Relaxed structures: Ca4AgCuN2

Films of Ca4AgCuN2 with (110) faces were cut to different thicknesses. Each has the bulk's composition, and bare surfaces. Indices refer to the conventional cell of the ordered crystal (Amm2). The in-plane lattice was held at the bulk's, and all atoms relaxed.

The (110) surface of Ca4AgCuN2 (Amm2), 4.3 Å film, relaxed in r2SCAN:
24
Lattice="18.234 0 0 0 6.009 0 0 0 15.8374" pbc="T T F"
Ag 13.34 3.957 6.256
Ca 10.384 3.961 6.497
Ca 6.721 4.365 6.467
Ca 8.99 0.983 6.574
Ca 12.559 1.066 6.679
Cu 6.33 1.311 7.023
N 17.062 0.618 7.875
Ca 0.69 2.09 7.919
Ca 3.867 2.09 7.919
N 10.685 2.09 7.919
Cu 16.085 2.09 7.919
N 2.35 3.643 7.868
Ca 0.601 5.095 7.919
Ag 3.871 5.095 7.919
N 8.826 5.095 7.919
Ca 15.519 5.095 7.919
N 2.35 0.538 7.969
N 17.062 3.563 7.963
Cu 6.33 2.87 8.814
Ca 12.559 3.115 9.159
Ca 10.384 0.22 9.34
Ca 8.99 3.197 9.264
Ca 6.721 5.824 9.371
Ag 13.34 0.223 9.581

The (110) surface of Ca4AgCuN2 (Amm2), 4.3 Å film, relaxed in PBEsol:
24
Lattice="18.0656 0 0 0 5.9574 0 0 0 15.8374" pbc="T T F"
Ag 13.226 3.883 6.296
Ca 10.293 3.93 6.512
Ca 6.656 4.317 6.477
Ca 8.905 0.978 6.574
Ca 12.444 1.031 6.692
Cu 6.264 1.271 7.032
N 16.909 0.609 7.913
Ca 0.68 2.072 7.919
Ca 3.843 2.072 7.919
N 10.571 2.072 7.919
Cu 15.908 2.072 7.919
N 16.909 3.535 7.925
N 2.337 3.612 7.877
Ca 0.599 5.051 7.919
Ag 3.845 5.051 7.919
N 8.739 5.051 7.919
Ca 15.37 5.051 7.919
N 2.337 0.533 7.961
Cu 6.264 2.874 8.805
Ca 12.444 3.113 9.146
Ca 10.293 0.215 9.326
Ca 8.905 3.167 9.263
Ca 6.656 5.785 9.36
Ag 13.226 0.262 9.542

The (110) surface of Ca4AgCuN2 (Amm2), 5.7 Å film, relaxed in r2SCAN:
32
Lattice="18.234 0 0 0 6.009 0 0 0 17.2562" pbc="T T F"
Ag 13.638 4.101 6.641
Ca 6.892 4.153 6.595
Ca 12.629 1.145 6.766
Cu 6.012 1.239 6.927
Ca 8.767 1.095 7.281
Ca 10.776 4.123 7.384
N 2.2 0.784 7.549
Ca 0.99 4.918 7.52
Ca 0.152 1.934 7.575
Ca 3.532 2.582 7.652
N 17.096 3.786 7.696
Ag 4.11 5.676 7.669
Ca 15.898 5.704 7.842
Cu 15.494 2.862 8.029
N 8.583 4.819 7.974
N 10.898 1.816 8.061
Cu 6.377 2.363 9.227
N 1.781 3.409 9.196
N 17.7 0.407 9.283
Ca 6.781 5.531 9.414
N 7.979 1.44 9.56
Ca 12.649 2.644 9.604
Ag 13.227 5.559 9.587
Ca 10.107 0.308 9.737
Ca 9.269 3.291 9.681
N 11.317 4.442 9.708
Ca 1.659 1.102 9.872
Ca 17.884 4.13 9.975
Cu 15.129 3.986 10.329
Ca 3.512 4.081 10.49
Ag 4.521 1.125 10.615
Ca 16.009 1.073 10.661

The (110) surface of Ca4AgCuN2 (Amm2), 5.7 Å film, relaxed in PBEsol:
32
Lattice="18.0656 0 0 0 5.9574 0 0 0 17.2562" pbc="T T F"
Ca 12.477 1.151 6.741
Ca 6.816 4.131 6.676
Ag 13.486 4.066 6.701
Cu 5.947 1.215 6.987
Ca 8.674 1.108 7.308
Ca 10.653 4.108 7.375
Ca 0.993 4.857 7.519
N 2.21 0.753 7.589
Ca 0.18 1.898 7.554
Ca 3.51 2.559 7.682
N 16.951 3.724 7.68
Ag 4.079 5.613 7.816
Ca 15.772 5.639 7.767
Cu 15.357 2.811 8.027
N 8.501 4.803 8.034
N 10.788 1.825 8.073
N 17.533 0.378 9.222
Cu 6.324 2.37 9.229
N 1.755 3.355 9.183
Ag 13.112 5.525 9.44
Ca 6.739 5.499 9.489
N 7.918 1.457 9.577
Ca 12.542 2.622 9.574
Ca 10.026 0.324 9.737
Ca 9.213 3.283 9.702
N 11.243 4.428 9.667
Ca 1.62 1.072 9.881
Ca 17.707 4.072 9.948
Cu 14.98 3.966 10.269
Ca 3.444 4.03 10.515
Ag 4.454 1.114 10.555
Ca 15.849 1.05 10.58

The (110) surface of Ca4AgCuN2 (Amm2), 7.1 Å film, relaxed in r2SCAN:
40
Lattice="18.234 0 0 0 6.009 0 0 0 18.6749" pbc="T T F"
Ca 8.956 1.035 6.5
Ca 12.448 1.281 6.536
Ca 10.402 4.003 6.502
Ca 6.909 4.357 6.58
Ag 13.492 4.347 6.953
N 2.433 0.714 7.143
Cu 6.241 1.644 7.289
Ag 4.345 5.758 7.295
Ca 0.312 1.741 7.615
N 16.459 2.625 7.731
Cu 14.806 1.985 7.777
N 10.626 2.076 7.77
Ca 3.52 2.491 7.85
N 8.788 5.108 7.774
Ca 1.426 4.996 8.129
Ca 16.299 4.69 8.6
Ca 7.051 0.131 9.337
Ca 10.393 0.131 9.337
Ag 13.671 0.131 9.337
N 18.057 0.131 9.337
N 1.884 3.135 9.337
Cu 6.014 3.135 9.337
Ca 8.959 3.135 9.337
Ca 12.331 3.135 9.337
Ca 16.299 1.581 10.074
Ca 1.426 1.275 10.546
Ca 3.52 3.78 10.825
N 8.788 1.162 10.901
N 16.459 3.646 10.944
N 10.626 4.195 10.905
Cu 14.806 4.285 10.898
Ca 0.312 4.53 11.06
Ag 4.345 0.513 11.38
Cu 6.241 4.626 11.386
N 2.433 5.557 11.532
Ag 13.492 1.923 11.722
Ca 6.909 1.914 12.095
Ca 12.448 4.99 12.139
Ca 10.402 2.267 12.173
Ca 8.956 5.236 12.175

The (110) surface of Ca4AgCuN2 (Amm2), 7.1 Å film, relaxed in PBEsol:
40
Lattice="18.0656 0 0 0 5.9574 0 0 0 18.6749" pbc="T T F"
Ca 8.877 1.038 6.502
Ca 12.325 1.273 6.55
Ca 10.308 3.982 6.508
Ca 6.816 4.338 6.646
Ag 13.359 4.319 6.987
N 2.487 0.623 7.268
Cu 6.172 1.609 7.322
Ca 0.328 1.708 7.662
N 16.334 2.593 7.748
Cu 14.667 1.984 7.779
N 10.52 2.065 7.777
N 8.715 5.072 7.777
Ag 4.323 5.587 7.752
Ca 3.499 2.44 7.894
Ca 1.334 4.903 8.097
Ca 16.119 4.649 8.599
Ca 7.072 0.13 9.337
Ca 10.335 0.13 9.337
Ag 13.529 0.13 9.337
N 17.87 0.13 9.337
N 1.837 3.108 9.337
Cu 5.914 3.108 9.337
Ca 8.875 3.108 9.337
Ca 12.221 3.108 9.337
Ca 16.119 1.568 10.076
Ca 1.334 1.314 10.578
Ca 3.499 3.777 10.781
Ag 4.323 0.63 10.923
N 8.715 1.145 10.897
N 16.334 3.624 10.927
N 10.52 4.152 10.898
Cu 14.667 4.233 10.896
Ca 0.328 4.509 11.013
Cu 6.172 4.608 11.353
N 2.487 5.594 11.407
Ag 13.359 1.898 11.688
Ca 6.816 1.879 12.029
Ca 12.325 4.944 12.125
Ca 10.308 2.235 12.167
Ca 8.877 5.179 12.172
